Computed properties of CrMn2Ir (Fm-3m)

This crystal was modelled from CrMn2Co (Fm-3m) by replacing Co by Ir.

Our DFT code relaxed the cell in r2SCAN, with our DFT code's soft PAW datasets, plane waves to 500 eV, Gaussian smearing of 0.1 eV. A copy was also relaxed with the machine-learned potential PET-OMat-S.

Computing times, on virtual CPUs of a shared AMD EPYC server
Method | k-points | One run
r2SCAN (our DFT code) | 12×12×12 | 63 s on 1 CPU
rSCAN (VASP) | 12×12×12 | not given
MS-PBEl (VASP) | 12×12×12 | not given
RPA@PBEsol (VASP) | n/a | not given
PET-OMat-S | n/a | under 1 s on 1 CPU
PBEsol+DMFT (w2dynamics) | 18×18×18 | not given
One run is the wall time to compute the 4-atom cell from scratch, at fixed geometry with those k-points, plus any analysis of its bands, orbitals and charges, which differs between methods. The RPA's time for a cell covers about twenty starts of its program, on the primitive cell and several k-meshes, which count as one run. DMFT's k-points and times are for primitive cells, which can have fewer atoms, and one run covers its bands and all the iterations of its loop.

r2SCAN tends to overstate a metal's moments. The formation energy's elemental references include antiferromagnetic fcc Mn. The Fermi velocity is from interpolated bands, which at times puts it 10 to 20% too low. The density of states is a broadened average over interpolated bands, and can be 20% or more from the value at the Fermi level itself. Bulk CrMn2Ir was computed with parallel spins. At its relaxed geometry under PBEsol, one antiparallel start ends about 115 meV per magnetic atom higher, and no other order was tried. That test may not hold for r2SCAN, which finds much larger moments. A review of the runs doubts the volume per atom, density of states, mean Fermi velocity, spin moment per atom and formation energy from r2SCAN (our DFT code) and rSCAN (VASP), as the run may have ended in a false, metastable or unconverged electronic or spin state.

Formation energy (eV/atom): r2SCAN gives 0.089, PET-OMat-S gives −0.127
Spin moment per atom (μB): r2SCAN gives 2.78
Volume per atom (Å³): r2SCAN gives 14.57, PET-OMat-S gives 13.40
Density of states at E_F (states/eV per atom): r2SCAN gives 1.18
Mean Fermi velocity (10⁵ m/s): r2SCAN gives 2.1

It has no band gap in r2SCAN, and the states at the Fermi level are mainly Cr d, Ir d and Mn d. The hybrid HSE06 in our DFT code has no result, as its electronic state failed the program's own checks. Dynamical mean-field theory (PBEsol+DMFT in w2dynamics; U = 4.5 eV and J = 0.7 eV on Cr d; U = 6 eV and J = 0.76 eV on Mn d) describes the paramagnet at 600 K. Such results depend on U and J. The paramagnet is a bad metal, in which d electrons of Cr and Mn scatter too strongly to form quasiparticles, so it has no mass enhancement. It has unscreened d moments of up to 4.0 μB.

At 0 K, r2SCAN finds it unstable against strain, though PBEsol in our DFT code finds no imaginary vibration at the zone centre. In r2SCAN it is unstable against its elements. The RPA's numerical error is about 5 meV per atom in a crystal with a clear gap and 15 in one without (40 in a magnetic metal), or at times three times that, so it doesn't resolve smaller differences. Its formation energies count from magnetic elements whose own energies can be 0.1 to 0.2 eV per atom off. In RPA@PBEsol (VASP), at the r2SCAN geometry and so with some strain energy, this crystal's formation energy from the elements is −0.196 eV/atom.

The crystal is cubic (Fm-3m). Its primitive cell in fractional coordinates:
a, b, c = 4.352, 4.352, 4.352 Å; α, β, γ = 60°, 60°, 60°
Cr 0 0 0
Mn 0.25 0.25 0.25
Mn 0.75 0.75 0.75
Ir 0.5 0.5 0.5